Relaxed structures: NdSb2O4Cl

In NdSb2O4Cl, every Nd atom was replaced by Y, La or Gd. Each began in the structure of NdSb2O4Cl, and the atoms and the lattice relaxed within its symmetry.

NdSb2O4Cl (P4/mmm), spin-polarized, relaxed in N12 (VASP):
{"group": "P4/mmm", "cell": {"a": 3.788, "c": 8.832}, "sites": [["Cl", "1b", 0, 0, 0.5], ["Nd", "1a", 0, 0, 0], ["O", "4i", 0, 0.5, 0.1681], ["Sb", "2h", 0.5, 0.5, 0.2831]]}

YSb2O4Cl (P4/mmm), relaxed in N12 (VASP):
{"group": "P4/mmm", "cell": {"a": 3.74, "c": 8.69}, "sites": [["Cl", "1b", 0, 0, 0.5], ["O", "4i", 0, 0.5, 0.1598], ["Sb", "2h", 0.5, 0.5, 0.2794], ["Y", "1a", 0, 0, 0]]}

LaSb2O4Cl (P4/mmm), relaxed in N12 (VASP):
{"group": "P4/mmm", "cell": {"a": 3.823, "c": 8.918}, "sites": [["Cl", "1b", 0, 0, 0.5], ["La", "1a", 0, 0, 0], ["O", "4i", 0, 0.5, 0.1724], ["Sb", "2h", 0.5, 0.5, 0.2849]]}

GdSb2O4Cl (P4/mmm), spin-polarized, relaxed in N12 (VASP):
{"group": "P4/mmm", "cell": {"a": 3.765, "c": 8.759}, "sites": [["Cl", "1b", 0, 0, 0.5], ["Gd", "1a", 0, 0, 0], ["O", "4i", 0, 0.5, 0.1639], ["Sb", "2h", 0.5, 0.5, 0.2811]]}

GdSb2O4Cl (P4/mmm), spin-polarized, relaxed in r2SCAN (VASP):
{"group": "P4/mmm", "cell": {"a": 3.791, "c": 8.822}, "sites": [["Cl", "1b", 0, 0, 0.5], ["Gd", "1a", 0, 0, 0], ["O", "4i", 0, 0.5, 0.1635], ["Sb", "2h", 0.5, 0.5, 0.2808]]}
